Relaxed structures: W3Mo3Pt2

In W3Mo3Pt2, a fraction x of the Mo atoms was replaced by Nb. Every composition used one cell of 16 atoms with 6 of these sites, and the atoms and the lattice relaxed.

W3Mo3Pt2 (P-4m2), relaxed in PBEsol (Quantum ESPRESSO):
{"group": "P-4m2", "cell": {"a": 3.938, "c": 7.846}, "sites": [["Mo", "1c", 0.5, 0.5, 0.5], ["Mo", "2g", 0, 0.5, 0.7496], ["Pt", "1a", 0, 0, 0], ["Pt", "1d", 0, 0, 0.5], ["W", "1b", 0.5, 0.5, 0], ["W", "2g", 0, 0.5, 0.2506]]}

W3Nb3Pt2 (P-4m2), relaxed in PBEsol (Quantum ESPRESSO):
{"group": "P-4m2", "cell": {"a": 4.006, "c": 8.011}, "sites": [["Nb", "1c", 0.5, 0.5, 0.5], ["Nb", "2g", 0, 0.5, 0.7557], ["Pt", "1a", 0, 0, 0], ["Pt", "1d", 0, 0, 0.5], ["W", "1b", 0.5, 0.5, 0], ["W", "2g", 0, 0.5, 0.2422]]}
